Crystal record: Hg3Cd2SeTe4 (Cm)

Hg3Cd2SeTe4 was built from Hg3Zn2SeTe4 (Cm; itself made from HgTe by substitution) by replacing Zn by Cd.

We optimised the atoms and lattice with plane-wave r2SCAN in VASP, keeping the symmetry. For comparison we relaxed it with PBE (VASP) and the machine-learned potential PET-OMat-S.

Computing times, on virtual CPUs of a shared server
Method | k-points | One run
r2SCAN (VASP) | 6×4×6 | not given
r2SCAN (GPAW) | 6×4×6 | 19 min on 8 CPUs
PBE (VASP) | 6×4×6 | not given
PET-OMat-S | n/a | under 1 s on 1 CPU
One run is the wall time to compute the 10-atom cell from scratch, at fixed geometry with those k-points, plus any analysis of its bands, orbitals and charges, which differs between methods.

Spin-orbit coupling is left out of the properties listed below, though the crystal holds Hg and Te.

data_Hg3Cd2SeTe4
_symmetry_space_group_name_H-M 'Cm'
_symmetry_Int_Tables_number 8
_cell_length_a 23.849
_cell_length_b 4.595
_cell_length_c 6.472
_cell_angle_alpha 90
_cell_angle_beta 105.74
_cell_angle_gamma 90
loop_
_atom_site_label
_atom_site_fract_x
_atom_site_fract_y
_atom_site_fract_z
Cd1 0.7999 0 0.8283
Cd2 0.5993 0 0.5899
Se1 0.2999 0 0.0471
Te1 0.4971 0 0.2451
Te2 0.8967 0 0.6497
Te3 0.7031 0 0.4558
Te4 0.1029 0 0.8487
Hg1 0.001 0 0.9915
Hg2 0.3947 0 0.3921
Hg3 0.2053 0 0.2019

Band gap (eV): r2SCAN gives 0.02, PBE gives 0.00
Formation energy (eV/atom): r2SCAN gives −0.355, PBE gives −0.293, PET-OMat-S gives −0.291
Volume per atom (Å³): r2SCAN gives 34.13, PBE gives 35.29, PET-OMat-S gives 35.37
Bulk modulus (GPa): PET-OMat-S gives 34

The r2SCAN gap is so narrow that the bands may be crossed or inverted.

At 0 K, PET-OMat-S finds no imaginary vibration in a supercell of 40 atoms.